Relaxed structures: TaRuCu

In TaRuCu, one Ru atom in 9 was replaced by Mn or Pt. All runs used one cell of 27 atoms, in which the atoms and the lattice relaxed.

TaRuCu (I4mm), relaxed in PBEsol:
{"group": "I4mm", "cell": {"a": 3.222, "c": 8.253}, "sites": [["Cu", "2a", 0, 0, 0.6696], ["Ru", "2a", 0, 0, 0.3396], ["Ta", "2a", 0, 0, 0.0003]]}

Mn substituting for Ru in TaRuCu (I4mm), 1 in 9, relaxed in r2SCAN:
{"group": "I4mm", "cell": {"a": 9.681, "c": 8.271}, "sites": [["Cu", "2a", 0, 0, 0.3356], ["Cu", "8c", 0.1633, 0.1633, 0.8375], ["Cu", "8d", 0, 0.3336, 0.336], ["Mn", "2a", 0, 0, 0.012], ["Ru", "8c", 0.1668, 0.1668, 0.5046], ["Ru", "8d", 0, 0.3338, 0.0058], ["Ta", "2a", 0, 0, 0.6672], ["Ta", "8c", 0.1645, 0.1645, 0.1657], ["Ta", "8d", 0, 0.3328, 0.6681]]}

Mn substituting for Ru in TaRuCu (I4mm), 1 in 9, relaxed in PBEsol:
{"group": "I4mm", "cell": {"a": 9.637, "c": 8.234}, "sites": [["Cu", "2a", 0, 0, 0.336], ["Cu", "8c", 0.1637, 0.1637, 0.8375], ["Cu", "8d", 0, 0.3335, 0.3359], ["Mn", "2a", 0, 0, 0.0135], ["Ru", "8c", 0.1667, 0.1667, 0.5049], ["Ru", "8d", 0, 0.3339, 0.0058], ["Ta", "2a", 0, 0, 0.6673], ["Ta", "8c", 0.1644, 0.1644, 0.1652], ["Ta", "8d", 0, 0.3328, 0.6678]]}

Pt substituting for Ru in TaRuCu (I4mm), 1 in 9, relaxed in r2SCAN:
{"group": "I4mm", "cell": {"a": 9.729, "c": 8.297}, "sites": [["Cu", "2a", 0, 0, 0.332], ["Cu", "8c", 0.1668, 0.1668, 0.8363], ["Cu", "8d", 0, 0.3344, 0.3376], ["Pt", "2a", 0, 0, 0.9948], ["Ru", "8c", 0.1661, 0.1661, 0.5047], ["Ru", "8d", 0, 0.3332, 0.0096], ["Ta", "2a", 0, 0, 0.6646], ["Ta", "8c", 0.1688, 0.1688, 0.1683], ["Ta", "8d", 0, 0.335, 0.6671]]}

Pt substituting for Ru in TaRuCu (I4mm), 1 in 9, relaxed in PBEsol:
{"group": "I4mm", "cell": {"a": 9.688, "c": 8.257}, "sites": [["Cu", "2a", 0, 0, 0.332], ["Cu", "8c", 0.1669, 0.1669, 0.8363], ["Cu", "8d", 0, 0.3345, 0.3378], ["Pt", "2a", 0, 0, 0.9951], ["Ru", "8c", 0.166, 0.166, 0.5049], ["Ru", "8d", 0, 0.3327, 0.0097], ["Ta", "2a", 0, 0, 0.6642], ["Ta", "8c", 0.1688, 0.1688, 0.1683], ["Ta", "8d", 0, 0.3349, 0.6666]]}
